Relaxed structures: GeSiO4

A uniaxial stress strained GeSiO4 along [001]. Positive strain is tensile. Indices refer to the conventional cell of the ordered crystal (P21). On the tetragonal axes of the simpler crystal in which Si and Ge aren't told apart, [001] is of the type <001>. The atoms and the rest of the lattice relaxed, so that the only stress is the imposed one.

GeSiO4 (P21), -0.8% uniaxial strain along [001], relaxed in PBEsol (VASP) (doubtful):
{"group": "P2_1", "cell": {"a": 4.996, "b": 5.039, "c": 6.976, "beta": 90.21}, "sites": [["Ge", "2a", 0.0666, 0.6912, 0.6276], ["O", "2a", 0.0223, 0.3505, 0.5864], ["O", "2a", 0.1148, 0.2866, 0.1711], ["O", "2a", 0.4032, 0.7469, 0.6811], ["O", "2a", 0.4893, 0.6129, 0.0515], ["Si", "2a", 0.4326, 0.3119, 0.1219]]}

GeSiO4 (P21), +0.8% uniaxial strain along [001], relaxed in PBEsol (VASP) (doubtful):
{"group": "P2_1", "cell": {"a": 4.999, "b": 5.036, "c": 7.089, "beta": 90.21}, "sites": [["Ge", "2a", 0.0638, 0.6936, 0.6279], ["O", "2a", 0.0206, 0.3535, 0.5834], ["O", "2a", 0.1184, 0.2856, 0.1737], ["O", "2a", 0.3991, 0.7479, 0.6846], ["O", "2a", 0.4907, 0.6094, 0.0489], ["Si", "2a", 0.435, 0.3099, 0.1217]]}

GeSiO4 (P21), +1.6% uniaxial strain along [001], relaxed in PBEsol (VASP) (doubtful):
{"group": "P2_1", "cell": {"a": 4.999, "b": 5.035, "c": 7.145, "beta": 90.22}, "sites": [["Ge", "2a", 0.0625, 0.6949, 0.628], ["O", "2a", 0.02, 0.3551, 0.5819], ["O", "2a", 0.12, 0.285, 0.1748], ["O", "2a", 0.3973, 0.7486, 0.6863], ["O", "2a", 0.4912, 0.6076, 0.0475], ["Si", "2a", 0.4361, 0.3088, 0.1217]]}

GeSiO4 (P21), +1.6% uniaxial strain along [001], other dimensions held, relaxed in PBEsol (VASP) (doubtful):
{"group": "P2_1", "cell": {"a": 5.002, "b": 5.035, "c": 7.145, "beta": 90.18}, "sites": [["Ge", "2a", 0.0624, 0.6949, 0.6281], ["O", "2a", 0.0202, 0.3551, 0.5818], ["O", "2a", 0.1204, 0.2846, 0.1748], ["O", "2a", 0.3969, 0.7488, 0.6864], ["O", "2a", 0.4908, 0.6077, 0.0476], ["Si", "2a", 0.4363, 0.3088, 0.1217]]}
